Relaxed structures: Mg3RuRh2Sn3

One point defect at a time was put into Mg3RuRh2Sn3: Mg vacancy; Sn-on-Mg antisite; Mg interstitial. The perfect cell has 27 atoms. Its lattice was held, and the atoms relaxed.

A neutral Mg vacancy in Mg3RuRh2Sn3 (P-62m), 27-atom cell, relaxed in r2SCAN:
{"group": "Amm2", "cell": {"a": 9.815, "b": 13.059, "c": 7.54}, "sites": [["Mg", "4c", 0.3325, 0, 0.3855], ["Mg", "4d", 0, 0.1924, 0.8078], ["Mg", "8f", 0.3315, 0.1918, 0.8084], ["Rh", "4e", 0.5, 0.1673, 0.5004], ["Rh", "8f", 0.1689, 0.1739, 0.5026], ["Ru", "2a", 0, 0, 0.9836], ["Ru", "4c", 0.3307, 0, 0.0005], ["Sn", "2b", 0.5, 0, 0.7161], ["Sn", "4c", 0.162, 0, 0.6968], ["Sn", "4e", 0.5, 0.1423, 0.1428], ["Sn", "8f", 0.1607, 0.1373, 0.151]]}

A neutral Mg vacancy in Mg3RuRh2Sn3 (P-62m), 27-atom cell, relaxed in PBEsol:
{"group": "Amm2", "cell": {"a": 9.74, "b": 13.024, "c": 7.519}, "sites": [["Mg", "4c", 0.3326, 0, 0.6147], ["Mg", "4d", 0, 0.1922, 0.1917], ["Mg", "8f", 0.3315, 0.1918, 0.1917], ["Rh", "4e", 0.5, 0.1673, 0.4999], ["Rh", "8f", 0.1686, 0.1742, 0.4968], ["Ru", "2a", 0, 0, 0.017], ["Ru", "4c", 0.3303, 0, 0.0005], ["Sn", "2b", 0.5, 0, 0.2845], ["Sn", "4c", 0.1618, 0, 0.3044], ["Sn", "4e", 0.5, 0.1422, 0.8576], ["Sn", "8f", 0.1604, 0.1369, 0.8479]]}

A neutral Sn-on-Mg antisite in Mg3RuRh2Sn3 (P-62m), 27-atom cell, relaxed in r2SCAN:
{"group": "Amm2", "cell": {"a": 9.815, "b": 13.059, "c": 7.54}, "sites": [["Mg", "4c", 0.3342, 0, 0.3839], ["Mg", "4d", 0, 0.1923, 0.8078], ["Mg", "8f", 0.3348, 0.1919, 0.8064], ["Rh", "4e", 0.5, 0.1666, 0.5007], ["Rh", "8f", 0.164, 0.1596, 0.4964], ["Ru", "2a", 0, 0, 0.0141], ["Ru", "4c", 0.3355, 0, 0.0034], ["Sn", "2a", 0, 0, 0.382], ["Sn", "2b", 0.5, 0, 0.7144], ["Sn", "4c", 0.1671, 0, 0.7272], ["Sn", "4e", 0.5, 0.1432, 0.1442], ["Sn", "8f", 0.1717, 0.1479, 0.136]]}

A neutral Sn-on-Mg antisite in Mg3RuRh2Sn3 (P-62m), 27-atom cell, relaxed in PBEsol:
{"group": "Amm2", "cell": {"a": 9.74, "b": 13.024, "c": 7.519}, "sites": [["Mg", "4c", 0.3341, 0, 0.6162], ["Mg", "4d", 0, 0.1925, 0.1925], ["Mg", "8f", 0.3346, 0.1919, 0.1935], ["Rh", "4e", 0.5, 0.1666, 0.4994], ["Rh", "8f", 0.164, 0.16, 0.5035], ["Ru", "2a", 0, 0, 0.986], ["Ru", "4c", 0.3359, 0, 0.9966], ["Sn", "2a", 0, 0, 0.6177], ["Sn", "2b", 0.5, 0, 0.2858], ["Sn", "4c", 0.1669, 0, 0.2729], ["Sn", "4e", 0.5, 0.1434, 0.8558], ["Sn", "8f", 0.1714, 0.1476, 0.8639]]}

A neutral Mg interstitial in Mg3RuRh2Sn3 (P-62m), 27-atom cell, relaxed in r2SCAN:
{"group": "P-6", "cell": {"a": 7.54, "c": 9.815}, "sites": [["Mg", "1b", 0, 0, 0.5], ["Mg", "3k", 0.0759, 0.6696, 0.5], ["Mg", "6l", 0.0578, 0.6956, 0.162], ["Rh", "1a", 0, 0, 0], ["Rh", "1c", "1/3", "2/3", 0], ["Rh", "2g", 0, 0, 0.2598], ["Rh", "2h", "1/3", "2/3", 0.3203], ["Ru", "1f", "2/3", "1/3", 0.5], ["Ru", "2i", "2/3", "1/3", 0.1657], ["Sn", "3j", 0.3749, 0.0492, 0], ["Sn", "6l", 0.3693, 0.0531, 0.3293]]}

A neutral Mg interstitial in Mg3RuRh2Sn3 (P-62m), 27-atom cell, relaxed in PBEsol:
{"group": "P-6", "cell": {"a": 7.519, "c": 9.74}, "sites": [["Mg", "1b", 0, 0, 0.5], ["Mg", "3k", 0.075, 0.6708, 0.5], ["Mg", "6l", 0.0568, 0.6961, 0.162], ["Rh", "1a", 0, 0, 0], ["Rh", "1c", "1/3", "2/3", 0], ["Rh", "2g", 0, 0, 0.259], ["Rh", "2h", "1/3", "2/3", 0.3195], ["Ru", "1f", "2/3", "1/3", 0.5], ["Ru", "2i", "2/3", "1/3", 0.1655], ["Sn", "3j", 0.3751, 0.0489, 0], ["Sn", "6l", 0.3695, 0.0531, 0.3293]]}
